Relaxed structures: In5AlN5As

In In5AlN5As, one Al atom in 4 was replaced by Si, Zn or Ge. All runs used one cell of 48 atoms, in which the atoms and the lattice relaxed.

In5AlN5As (P3m1), relaxed in r2SCAN:
{"group": "P3m1", "cell": {"a": 3.543, "c": 18.085}, "sites": [["Al", "1a", 0, 0, 0.1653], ["As", "1a", 0, 0, 0.6153], ["In", "1a", 0, 0, 0.4642], ["In", "1a", 0, 0, 0.8591], ["In", "1b", "1/3", "2/3", 0.0177], ["In", "1b", "1/3", "2/3", 0.3058], ["In", "1b", "1/3", "2/3", 0.7004], ["N", "1a", 0, 0, 0.2688], ["N", "1a", 0, 0, 0.9785], ["N", "1b", "1/3", "2/3", 0.1393], ["N", "1b", "1/3", "2/3", 0.4274], ["N", "1b", "1/3", "2/3", 0.8181]]}

In5AlN5As (P3m1), relaxed in PBEsol:
{"group": "P3m1", "cell": {"a": 3.53, "c": 18.059}, "sites": [["Al", "1a", 0, 0, 0.1648], ["As", "1a", 0, 0, 0.6149], ["In", "1a", 0, 0, 0.4644], ["In", "1a", 0, 0, 0.8591], ["In", "1b", "1/3", "2/3", 0.0177], ["In", "1b", "1/3", "2/3", 0.306], ["In", "1b", "1/3", "2/3", 0.7006], ["N", "1a", 0, 0, 0.2689], ["N", "1a", 0, 0, 0.9784], ["N", "1b", "1/3", "2/3", 0.1392], ["N", "1b", "1/3", "2/3", 0.4276], ["N", "1b", "1/3", "2/3", 0.8183]]}

In5AlN5As (P3m1), relaxed in r2SCAN+rVV10:
{"group": "P3m1", "cell": {"a": 3.531, "c": 18.043}, "sites": [["Al", "1a", 0, 0, 0.1653], ["As", "1a", 0, 0, 0.6149], ["In", "1a", 0, 0, 0.4645], ["In", "1a", 0, 0, 0.8591], ["In", "1b", "1/3", "2/3", 0.0177], ["In", "1b", "1/3", "2/3", 0.306], ["In", "1b", "1/3", "2/3", 0.7003], ["N", "1a", 0, 0, 0.2689], ["N", "1a", 0, 0, 0.9784], ["N", "1b", "1/3", "2/3", 0.1394], ["N", "1b", "1/3", "2/3", 0.4275], ["N", "1b", "1/3", "2/3", 0.818]]}

Si substituting for Al in In5AlN5As (P3m1), 1 in 4, relaxed in r2SCAN:
{"group": "P3", "cell": {"a": 7.296, "c": 17.628}, "sites": [["Al", "3d", 0.4546, 0.3882, 0.1701], ["As", "1a", 0, 0, 0.6162], ["As", "3d", 0.499, 0.0027, 0.6177], ["In", "1a", 0, 0, 0.4638], ["In", "1a", 0, 0, 0.8518], ["In", "1c", "2/3", "1/3", 0.009], ["In", "1c", "2/3", "1/3", 0.3153], ["In", "1c", "2/3", "1/3", 0.6994], ["In", "3d", 0.0029, 0.4985, 0.8571], ["In", "3d", 0.0045, 0.5053, 0.4666], ["In", "3d", 0.1562, 0.8322, 0.0151], ["In", "3d", 0.1567, 0.3345, 0.3027], ["In", "3d", 0.1641, 0.8301, 0.6961], ["N", "1a", 0, 0, 0.2647], ["N", "1a", 0, 0, 0.9726], ["N", "1c", "2/3", "1/3", 0.1371], ["N", "1c", "2/3", "1/3", 0.4352], ["N", "1c", "2/3", "1/3", 0.8221], ["N", "3d", 0.0036, 0.4955, 0.9823], ["N", "3d", 0.0681, 0.8116, 0.1342], ["N", "3d", 0.1633, 0.3337, 0.4266], ["N", "3d", 0.1654, 0.8298, 0.818], ["N", "3d", 0.4947, 0.4875, 0.2676], ["Si", "1a", 0, 0, 0.1629]]}

Si substituting for Al in In5AlN5As (P3m1), 1 in 4, relaxed in PBEsol:
{"group": "P3", "cell": {"a": 7.254, "c": 17.634}, "sites": [["Al", "3d", 0.4566, 0.3965, 0.1692], ["As", "1a", 0, 0, 0.6163], ["As", "3d", 0.489, 0.0036, 0.6169], ["In", "1a", 0, 0, 0.4645], ["In", "1a", 0, 0, 0.8518], ["In", "1c", "2/3", "1/3", 0.0093], ["In", "1c", "2/3", "1/3", 0.3146], ["In", "1c", "2/3", "1/3", 0.6999], ["In", "3d", 0.0028, 0.4978, 0.8572], ["In", "3d", 0.0042, 0.5059, 0.4664], ["In", "3d", 0.1547, 0.8194, 0.6964], ["In", "3d", 0.1571, 0.3342, 0.3033], ["In", "3d", 0.1572, 0.8327, 0.015], ["N", "1a", 0, 0, 0.2649], ["N", "1a", 0, 0, 0.9726], ["N", "1c", "2/3", "1/3", 0.1366], ["N", "1c", "2/3", "1/3", 0.4347], ["N", "1c", "2/3", "1/3", 0.822], ["N", "3d", 0.0037, 0.4961, 0.982], ["N", "3d", 0.0779, 0.8156, 0.1347], ["N", "3d", 0.1626, 0.3334, 0.4269], ["N", "3d", 0.1646, 0.8289, 0.8179], ["N", "3d", 0.4948, 0.4886, 0.2682], ["Si", "1a", 0, 0, 0.163]]}

Si substituting for Al in In5AlN5As (P3m1), 1 in 4, relaxed in r2SCAN+rVV10:
{"group": "P3", "cell": {"a": 7.265, "c": 17.594}, "sites": [["Al", "3d", 0.4559, 0.3926, 0.1696], ["As", "1a", 0, 0, 0.6158], ["As", "3d", 0.4988, 0.0029, 0.6173], ["In", "1a", 0, 0, 0.4638], ["In", "1a", 0, 0, 0.8519], ["In", "1c", "2/3", "1/3", 0.009], ["In", "1c", "2/3", "1/3", 0.315], ["In", "1c", "2/3", "1/3", 0.6996], ["In", "3d", 0.0029, 0.4986, 0.8572], ["In", "3d", 0.0044, 0.5053, 0.4665], ["In", "3d", 0.157, 0.8327, 0.0151], ["In", "3d", 0.1571, 0.3347, 0.3028], ["In", "3d", 0.1641, 0.8298, 0.6962], ["N", "1a", 0, 0, 0.265], ["N", "1a", 0, 0, 0.9727], ["N", "1c", "2/3", "1/3", 0.1369], ["N", "1c", "2/3", "1/3", 0.4351], ["N", "1c", "2/3", "1/3", 0.8222], ["N", "3d", 0.0037, 0.496, 0.9824], ["N", "3d", 0.0722, 0.8132, 0.1346], ["N", "3d", 0.1633, 0.3337, 0.4266], ["N", "3d", 0.1655, 0.8298, 0.818], ["N", "3d", 0.495, 0.4881, 0.2677], ["Si", "1a", 0, 0, 0.1632]]}

Zn substituting for Al in In5AlN5As (P3m1), 1 in 4, spin-polarized, relaxed in r2SCAN:
{"group": "P3m1", "cell": {"a": 7.123, "c": 17.953}, "sites": [["Al", "3d", 0.1606, 0.3212, 0.165], ["As", "1c", "2/3", "1/3", 0.6134], ["As", "3d", 0.166, 0.332, 0.6154], ["In", "1b", "1/3", "2/3", 0.0194], ["In", "1b", "1/3", "2/3", 0.302], ["In", "1b", "1/3", "2/3", 0.699], ["In", "1c", "2/3", "1/3", 0.4587], ["In", "1c", "2/3", "1/3", 0.8605], ["In", "3d", 0.1669, 0.3337, 0.859], ["In", "3d", 0.1671, 0.3342, 0.463], ["In", "3d", 0.3316, 0.1658, 0.0197], ["In", "3d", 0.3328, 0.1664, 0.3042], ["In", "3d", 0.336, 0.168, 0.6996], ["N", "1b", "1/3", "2/3", 0.1403], ["N", "1b", "1/3", "2/3", 0.4272], ["N", "1b", "1/3", "2/3", 0.817], ["N", "1c", "2/3", "1/3", 0.2783], ["N", "1c", "2/3", "1/3", 0.9798], ["N", "3d", 0.1664, 0.3327, 0.2702], ["N", "3d", 0.1671, 0.3342, 0.9777], ["N", "3d", 0.3077, 0.1538, 0.1393], ["N", "3d", 0.3306, 0.1653, 0.4288], ["N", "3d", 0.3342, 0.1671, 0.8177], ["Zn", "1c", "2/3", "1/3", 0.1655]]}

Zn substituting for Al in In5AlN5As (P3m1), 1 in 4, spin-polarized, relaxed in PBEsol:
{"group": "P3m1", "cell": {"a": 7.092, "c": 17.947}, "sites": [["Al", "3d", 0.1616, 0.3232, 0.1645], ["As", "1c", "2/3", "1/3", 0.6128], ["As", "3d", 0.1656, 0.3312, 0.6151], ["In", "1b", "1/3", "2/3", 0.0192], ["In", "1b", "1/3", "2/3", 0.303], ["In", "1b", "1/3", "2/3", 0.6992], ["In", "1c", "2/3", "1/3", 0.4588], ["In", "1c", "2/3", "1/3", 0.8606], ["In", "3d", 0.1669, 0.3338, 0.8591], ["In", "3d", 0.167, 0.334, 0.4635], ["In", "3d", 0.332, 0.166, 0.0197], ["In", "3d", 0.3327, 0.1664, 0.3044], ["In", "3d", 0.3367, 0.1684, 0.7001], ["N", "1b", "1/3", "2/3", 0.14], ["N", "1b", "1/3", "2/3", 0.4276], ["N", "1b", "1/3", "2/3", 0.817], ["N", "1c", "2/3", "1/3", 0.2778], ["N", "1c", "2/3", "1/3", 0.9795], ["N", "3d", 0.1666, 0.3332, 0.2702], ["N", "3d", 0.167, 0.3341, 0.9776], ["N", "3d", 0.3102, 0.1551, 0.1391], ["N", "3d", 0.3305, 0.1652, 0.4288], ["N", "3d", 0.3342, 0.1671, 0.8178], ["Zn", "1c", "2/3", "1/3", 0.1651]]}

Zn substituting for Al in In5AlN5As (P3m1), 1 in 4, spin-polarized, relaxed in r2SCAN+rVV10:
{"group": "P3m1", "cell": {"a": 7.099, "c": 17.909}, "sites": [["Al", "3d", 0.1611, 0.3221, 0.165], ["As", "1c", "2/3", "1/3", 0.6128], ["As", "3d", 0.1659, 0.3319, 0.615], ["In", "1b", "1/3", "2/3", 0.0193], ["In", "1b", "1/3", "2/3", 0.3026], ["In", "1b", "1/3", "2/3", 0.699], ["In", "1c", "2/3", "1/3", 0.4586], ["In", "1c", "2/3", "1/3", 0.8605], ["In", "3d", 0.1668, 0.3337, 0.859], ["In", "3d", 0.1671, 0.3341, 0.4632], ["In", "3d", 0.3318, 0.1659, 0.0198], ["In", "3d", 0.3327, 0.1664, 0.3043], ["In", "3d", 0.3363, 0.1682, 0.6995], ["N", "1b", "1/3", "2/3", 0.1404], ["N", "1b", "1/3", "2/3", 0.4275], ["N", "1b", "1/3", "2/3", 0.8169], ["N", "1c", "2/3", "1/3", 0.2783], ["N", "1c", "2/3", "1/3", 0.9797], ["N", "3d", 0.1665, 0.333, 0.2703], ["N", "3d", 0.1671, 0.3341, 0.9777], ["N", "3d", 0.3084, 0.1542, 0.1394], ["N", "3d", 0.3305, 0.1652, 0.4288], ["N", "3d", 0.3343, 0.1671, 0.8176], ["Zn", "1c", "2/3", "1/3", 0.1653]]}

Ge substituting for Al in In5AlN5As (P3m1), 1 in 4, spin-polarized, relaxed in r2SCAN:
{"group": "P3m1", "cell": {"a": 7.13, "c": 18.017}, "sites": [["Al", "3d", 0.1629, 0.3257, 0.1658], ["As", "1c", "2/3", "1/3", 0.6159], ["As", "3d", 0.1667, 0.3334, 0.6154], ["Ge", "1c", "2/3", "1/3", 0.161], ["In", "1b", "1/3", "2/3", 0.0185], ["In", "1b", "1/3", "2/3", 0.305], ["In", "1b", "1/3", "2/3", 0.7001], ["In", "1c", "2/3", "1/3", 0.4647], ["In", "1c", "2/3", "1/3", 0.8588], ["In", "3d", 0.1668, 0.3336, 0.4635], ["In", "3d", 0.1668, 0.3337, 0.859], ["In", "3d", 0.3312, 0.1656, 0.3057], ["In", "3d", 0.3324, 0.1662, 0.0177], ["In", "3d", 0.3328, 0.1664, 0.7003], ["N", "1b", "1/3", "2/3", 0.1404], ["N", "1b", "1/3", "2/3", 0.4277], ["N", "1b", "1/3", "2/3", 0.8182], ["N", "1c", "2/3", "1/3", 0.267], ["N", "1c", "2/3", "1/3", 0.9787], ["N", "3d", 0.1669, 0.3339, 0.27], ["N", "3d", 0.1671, 0.3341, 0.9786], ["N", "3d", 0.3034, 0.1517, 0.1394], ["N", "3d", 0.3331, 0.1665, 0.8184], ["N", "3d", 0.3343, 0.1671, 0.4275]]}

Ge substituting for Al in In5AlN5As (P3m1), 1 in 4, spin-polarized, relaxed in PBEsol:
{"group": "P3m1", "cell": {"a": 7.1, "c": 18.004}, "sites": [["Al", "3d", 0.1636, 0.3272, 0.1654], ["As", "1c", "2/3", "1/3", 0.6155], ["As", "3d", 0.1667, 0.3333, 0.6151], ["Ge", "1c", "2/3", "1/3", 0.1604], ["In", "1b", "1/3", "2/3", 0.0184], ["In", "1b", "1/3", "2/3", 0.3057], ["In", "1b", "1/3", "2/3", 0.7004], ["In", "1c", "2/3", "1/3", 0.4648], ["In", "1c", "2/3", "1/3", 0.8588], ["In", "3d", 0.1667, 0.3334, 0.4639], ["In", "3d", 0.1668, 0.3337, 0.8589], ["In", "3d", 0.3314, 0.1657, 0.306], ["In", "3d", 0.3324, 0.1662, 0.0176], ["In", "3d", 0.333, 0.1665, 0.7006], ["N", "1b", "1/3", "2/3", 0.1401], ["N", "1b", "1/3", "2/3", 0.4281], ["N", "1b", "1/3", "2/3", 0.8183], ["N", "1c", "2/3", "1/3", 0.2675], ["N", "1c", "2/3", "1/3", 0.9785], ["N", "3d", 0.1671, 0.3341, 0.27], ["N", "3d", 0.1671, 0.3342, 0.9784], ["N", "3d", 0.307, 0.1535, 0.1391], ["N", "3d", 0.3331, 0.1665, 0.8185], ["N", "3d", 0.334, 0.167, 0.4277]]}

Ge substituting for Al in In5AlN5As (P3m1), 1 in 4, spin-polarized, relaxed in r2SCAN+rVV10:
{"group": "P3m1", "cell": {"a": 7.104, "c": 17.977}, "sites": [["Al", "3d", 0.1633, 0.3267, 0.1658], ["As", "1c", "2/3", "1/3", 0.6156], ["As", "3d", 0.1668, 0.3335, 0.615], ["Ge", "1c", "2/3", "1/3", 0.1607], ["In", "1b", "1/3", "2/3", 0.0184], ["In", "1b", "1/3", "2/3", 0.3055], ["In", "1b", "1/3", "2/3", 0.7001], ["In", "1c", "2/3", "1/3", 0.465], ["In", "1c", "2/3", "1/3", 0.8587], ["In", "3d", 0.1667, 0.3334, 0.4638], ["In", "3d", 0.1668, 0.3336, 0.859], ["In", "3d", 0.3315, 0.1657, 0.3058], ["In", "3d", 0.3327, 0.1663, 0.7002], ["In", "3d", 0.3327, 0.1663, 0.0178], ["N", "1b", "1/3", "2/3", 0.1404], ["N", "1b", "1/3", "2/3", 0.428], ["N", "1b", "1/3", "2/3", 0.8182], ["N", "1c", "2/3", "1/3", 0.2668], ["N", "1c", "2/3", "1/3", 0.9784], ["N", "3d", 0.167, 0.334, 0.9786], ["N", "3d", 0.167, 0.3341, 0.2701], ["N", "3d", 0.3045, 0.1522, 0.1395], ["N", "3d", 0.333, 0.1665, 0.8183], ["N", "3d", 0.3344, 0.1672, 0.4275]]}
